Computed properties of Ta4NbWC3 (P3m1)

This crystal was modelled from Ta4NbMoC3 (P3m1; itself made from Ta2C by substitution) by replacing Mo by W.

The geometry is from r2SCAN (500 eV cutoff) under symmetry constraints. Values from PBEsol follow a separate relaxation.

Computing times, on virtual CPUs of a shared Intel Xeon server
Method | k-points | One run
r2SCAN | 12×12×2 | 3 min on 1 CPU
PBEsol | 12×12×2 | 90 s on 1 CPU
r2SCAN+SOC | 12×12×2 | 3.2 min on 2 CPUs
HSE06 | 11×11×2 | 2.2 min on 6 CPUs
HISS | 11×11×2 | 2.8 min on 4 CPUs
One run is the wall time to compute the 9-atom cell from scratch, at fixed geometry with those k-points, plus any analysis of its bands, orbitals and charges, which differs between methods.

The formation energy's elemental references include diamond-cubic C. The resistivity is only the part that phonons cause in a perfect, ordered crystal, by the Boltzmann equation with harmonic phonons and no thermal expansion. In tests, half of 74 compounds measured 1.1 to 2 times r2SCAN's value, or 1.2 to 2.1 times PBEsol's, in part from their defects. A quarter measured more, carbides often several times as much, and a few about a third less than was computed. Spin-orbit coupling is left out, and can matter with Ta or W: in tests with Ta, W, Re, Ir and Pt, leaving it out put the resistivity 4 to 36% low. The mean over directions is the inverse of the mean conductivity, and is near a polycrystal's value.

The crystal is trigonal, P3m1 (No. 156), with a = 3.105 Å, c = 14.676 Å. Its sites are C 1a (0, 0, 0.9992), 1a (0, 0, 0.3356), 1a (0, 0, 0.6627); Nb 1b (1/3, 2/3, 0.4219); W 1c (2/3, 1/3, 0.5836); Ta 1b (1/3, 2/3, 0.0844), 1c (2/3, 1/3, 0.2514), 1b (1/3, 2/3, 0.7473), 1c (2/3, 1/3, 0.9139).

Method | Formation energy (eV/atom) | Volume per atom (Å³) | Resistivity from phonons at 300 K (mean over directions), in μΩ cm | Bulk modulus (GPa)
r2SCAN | −0.601 | 13.61 | 16.7 | n/a
PBEsol | −0.558 | 13.41 | 16.8 | 275

It has no band gap in r2SCAN. It has none in HSE06 or HISS either.

At 0 K, r2SCAN finds no imaginary vibration in a supercell of 450 atoms.